Cubic MgScIrNi from first principles

The starting structure is a calculated one from the Alexandria database (agm001917233).

Method
We optimised the atoms and lattice with plane-wave r2SCAN in our DFT code, keeping the symmetry. We then ran the hybrid HSE06 (our DFT code) on the result. For comparison we relaxed it with PBEsol (our DFT code) and the machine-learned potential PET-OMat-S.

Computing times, on virtual CPUs of a shared AMD EPYC server
Method | k-points | One run
r2SCAN (our DFT code) | 11×11×11 | 39 s on 1 CPU
r2SCAN (VASP) | 11×11×11 | not given
PBEsol (our DFT code) | 11×11×11 | 28 s on 1 CPU
r2SCAN+rVV10 (our DFT code) | 11×11×11 | 21 s on 1 CPU
HSE06 (our DFT code) | 10×10×10 | 58 s on 6 CPUs
PET-OMat-S | n/a | under 1 s on 1 CPU
PBEsol+DMFT (w2dynamics) | 10×10×10 | not given
One run is the wall time to compute the 4-atom cell from scratch, at fixed geometry with those k-points, plus any analysis of its bands, orbitals and charges, which differs between methods. DMFT's k-points and times are for primitive cells, which can have fewer atoms, and one run covers its bands and all the iterations of its loop.

The properties listed below are for a state with no moment on Ni. HSE06 tends to make a metal's bands too wide and its moments too large, so a GGA is often nearer to measurement. The density of states is a broadened average over interpolated bands, and can be 20% or more from the value at the Fermi level itself.

Properties
Property | Method and value
Formation energy (eV/atom) | r2SCAN gives −0.591, PBEsol gives −0.528, PET-OMat-S gives −0.563
Volume per atom (Å³) | r2SCAN gives 15.21, PBEsol gives 14.98, PET-OMat-S gives 15.53
Bulk modulus (GPa) | PBEsol gives 138, PET-OMat-S gives 126
Density of states at E_F (states/eV per atom) | r2SCAN gives 0.36, HSE06 gives 0.29, PBEsol gives 0.37
Shear modulus (GPa) | PBEsol gives 49, PET-OMat-S gives 48
Debye temperature from elasticity (K) | PBEsol gives 319, PET-OMat-S gives 316
Highest phonon at Γ (cm⁻¹) | PBEsol gives 316, PET-OMat-S gives 304

It has no band gap in r2SCAN. It has none in HSE06 either. Dynamical mean-field theory (PBEsol+DMFT in w2dynamics; U = 8.5 eV and J = 0.93 eV on Ni d) describes the paramagnet at 600 K. Such results depend on U and J. The paramagnet is a Fermi liquid. It has a mass enhancement of 1.2 and no large unscreened d moment.

Stability
At 0 K, PBEsol finds no imaginary vibration at the zone centre.

Structure
data_MgScIrNi
_symmetry_space_group_name_H-M 'F-43m'
_symmetry_Int_Tables_number 216
_cell_length_a 6.243
_cell_length_b 6.243
_cell_length_c 6.243
_cell_angle_alpha 90
_cell_angle_beta 90
_cell_angle_gamma 90
loop_
_atom_site_label
_atom_site_fract_x
_atom_site_fract_y
_atom_site_fract_z
Mg1 0 0 0.5
Sc1 0 0 0
Ni1 0.25 0.25 0.25
Ir1 0.25 0.25 0.75